AgCu3Ni2AlSn (Pmm2)

AgCu3Ni2AlSn was modelled from AgCu3Ni2Sn2 (Pmm2; itself made from Cu3Sn by substitution) by making a 1 + 1 superlattice of Sn and Al (001) planes ({001} on the underlying tetragonal axes).

We optimised the atoms and lattice with plane-wave r2SCAN in VASP, keeping the symmetry. For comparison we relaxed it with PBEsol (VASP) and the machine-learned potential SevenNet-l3i5.

Computing times, on virtual CPUs of a shared Intel Xeon server
Method | k-points | One run
r2SCAN (VASP) | 10×10×5 | not given
r2SCAN (GPAW) | 10×10×5 | 5.3 min on 8 CPUs
PBEsol (VASP) | 10×10×5 | not given
r2SCAN+rVV10 (VASP) | 10×10×5 | not given
SevenNet-l3i5 | n/a | under 1 s on 1 CPU
One run is the wall time to compute the 8-atom cell from scratch, at fixed geometry with those k-points, plus any analysis of its bands, orbitals and charges, which differs between methods.

The properties listed below are for a state with no moment on Ni. The density of states is a broadened average over interpolated bands, and can be 20% or more from the value at the Fermi level itself. The k-mesh alone can make changes of about 3% in the density of states, so its trend here is hardly resolved.

data_AgCu3Ni2AlSn
_symmetry_space_group_name_H-M 'Pmm2'
_symmetry_Int_Tables_number 25
_cell_length_a 3.734
_cell_length_b 3.768
_cell_length_c 7.572
_cell_angle_alpha 90
_cell_angle_beta 90
_cell_angle_gamma 90
loop_
_atom_site_label
_atom_site_fract_x
_atom_site_fract_y
_atom_site_fract_z
Ni1 0 0 0.4981
Ni2 0 0.5 0.2497
Cu1 0 0.5 0.7502
Cu2 0.5 0 0.7495
Cu3 0.5 0 0.2478
Ag1 0.5 0.5 0.9994
Al1 0 0 0.0124
Sn1 0.5 0.5 0.4929

Property | Method and value
Formation energy (eV/atom) | r2SCAN gives −0.059, PBEsol gives −0.115, SevenNet-l3i5 gives −0.125
Volume per atom (Å³) | r2SCAN gives 13.32, PBEsol gives 13.14, SevenNet-l3i5 gives 13.77
Bulk modulus (GPa) | SevenNet-l3i5 gives 127
Density of states within 0.4 eV of E_F (states/eV per atom) | r2SCAN gives 0.45, PBEsol gives 0.47

It has no band gap in r2SCAN.

At 0 K, SevenNet-l3i5 finds no imaginary vibration in a supercell of 32 atoms.